Relaxed structures: HfO2

In HfO2, a fraction x of the Hf atoms was replaced by Zr. Every composition used one cell of 12 atoms with 4 of these sites, and the atoms and the lattice relaxed.

HfO2 (P42/nmc), relaxed in vdW-DF3-opt1 (Quantum ESPRESSO):
{"group": "P4_2/nmc", "origin": 2, "cell": {"a": 3.563, "c": 5.17}, "sites": [["Hf", "2a", 0.25, 0.75, 0.25], ["O", "4d", 0.25, 0.25, 0.4482]]}

HfO2 (P42/nmc), relaxed in TM (VASP):
{"group": "P4_2/nmc", "origin": 2, "cell": {"a": 3.567, "c": 5.173}, "sites": [["Hf", "2a", 0.25, 0.75, 0.25], ["O", "4d", 0.25, 0.25, 0.4487]]}

HfO2 (P42/nmc), relaxed in LAK (VASP):
{"group": "P4_2/nmc", "origin": 2, "cell": {"a": 3.584, "c": 5.255}, "sites": [["Hf", "2a", 0.25, 0.75, 0.25], ["O", "4d", 0.25, 0.25, 0.44]]}

HfO2 (P42/nmc), relaxed in M06-SX (VASP):
{"group": "P4_2/nmc", "origin": 2, "cell": {"a": 3.561, "c": 5.197}, "sites": [["Hf", "2a", 0.25, 0.75, 0.25], ["O", "4d", 0.25, 0.25, 0.4428]]}

Hf3ZrO8 (I-42m), relaxed in r2SCAN (VASP):
{"group": "I-42m", "cell": {"a": 5.051, "c": 10.375}, "sites": [["Hf", "2b", 0, 0, 0.5], ["Hf", "4d", 0, 0.5, 0.25], ["O", "8i", 0.2472, 0.2472, 0.5991], ["O", "8i", 0.2484, 0.2484, 0.8478], ["Zr", "2a", 0, 0, 0]]}

Hf3ZrO8 (I-42m), relaxed in LAK (VASP):
{"group": "I-42m", "cell": {"a": 5.085, "c": 10.542}, "sites": [["Hf", "2b", 0, 0, 0.5], ["Hf", "4d", 0, 0.5, 0.25], ["O", "8i", 0.2466, 0.2466, 0.5957], ["O", "8i", 0.2473, 0.2473, 0.8443], ["Zr", "2a", 0, 0, 0]]}

Hf3ZrO8 (I-42m), relaxed in M06-SX (VASP):
{"group": "I-42m", "cell": {"a": 5.052, "c": 10.419}, "sites": [["Hf", "2b", 0, 0, 0.5], ["Hf", "4d", 0, 0.5, 0.25], ["O", "8i", 0.2463, 0.2463, 0.846], ["O", "8i", 0.2464, 0.2464, 0.5973], ["Zr", "2a", 0, 0, 0]]}

Hf3ZrO8 (I-42m), relaxed in HSE06 (VASP):
{"group": "I-42m", "cell": {"a": 5.041, "c": 10.328}, "sites": [["Hf", "2b", 0, 0, 0.5], ["Hf", "4d", 0, 0.5, 0.25], ["O", "8i", 0.248, 0.248, 0.6001], ["O", "8i", 0.2494, 0.2494, 0.8491], ["Zr", "2a", 0, 0, 0]]}

Hf3ZrO8 (I-42m), relaxed in WC (SIESTA):
{"group": "I-42m", "cell": {"a": 5.052, "c": 10.311}, "sites": [["Hf", "2b", 0, 0, 0.5], ["Hf", "4d", 0, 0.5, 0.25], ["O", "8i", 0.2482, 0.2482, 0.6021], ["O", "8i", 0.2498, 0.2498, 0.8512], ["Zr", "2a", 0, 0, 0]]}

HfZrO4 (I41/a), relaxed in vdW-DF3-opt1 (Quantum ESPRESSO):
{"group": "I4_1/a", "origin": 2, "cell": {"a": 5.059, "c": 10.36}, "sites": [["Hf", "4b", 0, 0.25, 0.625], ["O", "16f", 0.2449, 0.0002, 0.7248], ["Zr", "4a", 0, 0.25, 0.125]]}

HfZrO4 (I41/a), relaxed in TM (VASP):
{"group": "I4_1/a", "origin": 2, "cell": {"a": 5.072, "c": 10.402}, "sites": [["Hf", "4b", 0, 0.25, 0.625], ["O", "16f", 0.2479, 0.002, 0.7243], ["Zr", "4a", 0, 0.25, 0.125]]}

HfZrO4 (I41/a), relaxed in LAK (VASP):
{"group": "I4_1/a", "origin": 2, "cell": {"a": 5.102, "c": 10.571}, "sites": [["Hf", "4b", 0, 0.25, 0.625], ["O", "16f", 0.2432, 0.0004, 0.7201], ["Zr", "4a", 0, 0.25, 0.125]]}

HfZrO4 (I41/a), relaxed in M06-SX (VASP):
{"group": "I4_1/a", "origin": 2, "cell": {"a": 5.068, "c": 10.442}, "sites": [["Hf", "4b", 0, 0.25, 0.625], ["O", "16f", 0.2418, 0.4996, 0.2781], ["Zr", "4a", 0, 0.25, 0.125]]}

HfZrO4 (I41/a), relaxed in HSE06 (VASP):
{"group": "I4_1/a", "origin": 2, "cell": {"a": 5.054, "c": 10.352}, "sites": [["Hf", "4b", 0, 0.25, 0.625], ["O", "16f", 0.2471, 0.0013, 0.7245], ["Zr", "4a", 0, 0.25, 0.125]]}

HfZrO4 (I41/a), relaxed in WC (SIESTA):
{"group": "I4_1/a", "origin": 2, "cell": {"a": 5.062, "c": 10.327}, "sites": [["Hf", "4b", 0, 0.25, 0.625], ["O", "16f", 0.2481, 0.0017, 0.7268], ["Zr", "4a", 0, 0.25, 0.125]]}

HfZr3O8 (I-42m), relaxed in r2SCAN (VASP):
{"group": "I-42m", "cell": {"a": 5.081, "c": 10.428}, "sites": [["Hf", "2b", 0, 0, 0.5], ["O", "8i", 0.2469, 0.2469, 0.4019], ["O", "8i", 0.2479, 0.2479, 0.1507], ["Zr", "2a", 0, 0, 0], ["Zr", "4d", 0, 0.5, 0.25]]}

HfZr3O8 (I-42m), relaxed in LAK (VASP):
{"group": "I-42m", "cell": {"a": 5.118, "c": 10.598}, "sites": [["Hf", "2b", 0, 0, 0.5], ["O", "8i", 0.2461, 0.2461, 0.4054], ["O", "8i", 0.2462, 0.2462, 0.1542], ["Zr", "2a", 0, 0, 0], ["Zr", "4d", 0, 0.5, 0.25]]}

HfZr3O8 (I-42m), relaxed in M06-SX (VASP):
{"group": "I-42m", "cell": {"a": 5.083, "c": 10.463}, "sites": [["Hf", "2b", 0, 0, 0.5], ["O", "8i", 0.2451, 0.2451, 0.1523], ["O", "8i", 0.2458, 0.2458, 0.4033], ["Zr", "2a", 0, 0, 0], ["Zr", "4d", 0, 0.5, 0.25]]}

HfZr3O8 (I-42m), relaxed in HSE06 (VASP):
{"group": "I-42m", "cell": {"a": 5.066, "c": 10.374}, "sites": [["Hf", "2b", 0, 0, 0.5], ["O", "8i", 0.2478, 0.2478, 0.4009], ["O", "8i", 0.2491, 0.2491, 0.1499], ["Zr", "2a", 0, 0, 0], ["Zr", "4d", 0, 0.5, 0.25]]}

HfZr3O8 (I-42m), relaxed in WC (SIESTA):
{"group": "I-42m", "cell": {"a": 5.073, "c": 10.342}, "sites": [["Hf", "2b", 0, 0, 0.5], ["O", "8i", 0.2482, 0.2482, 0.3985], ["O", "8i", 0.2499, 0.2499, 0.1475], ["Zr", "2a", 0, 0, 0], ["Zr", "4d", 0, 0.5, 0.25]]}

ZrO2 (P42/nmc), relaxed in TM (VASP):
{"group": "P4_2/nmc", "origin": 2, "cell": {"a": 3.606, "c": 5.229}, "sites": [["O", "4d", 0.25, 0.25, 0.4484], ["Zr", "2a", 0.25, 0.75, 0.25]]}

ZrO2 (P42/nmc), relaxed in LAK (VASP):
{"group": "P4_2/nmc", "origin": 2, "cell": {"a": 3.63, "c": 5.312}, "sites": [["O", "4d", 0.25, 0.25, 0.4407], ["Zr", "2a", 0.25, 0.75, 0.25]]}

ZrO2 (P42/nmc), relaxed in M06-SX (VASP):
{"group": "P4_2/nmc", "origin": 2, "cell": {"a": 3.605, "c": 5.241}, "sites": [["O", "4d", 0.25, 0.25, 0.445], ["Zr", "2a", 0.25, 0.75, 0.25]]}
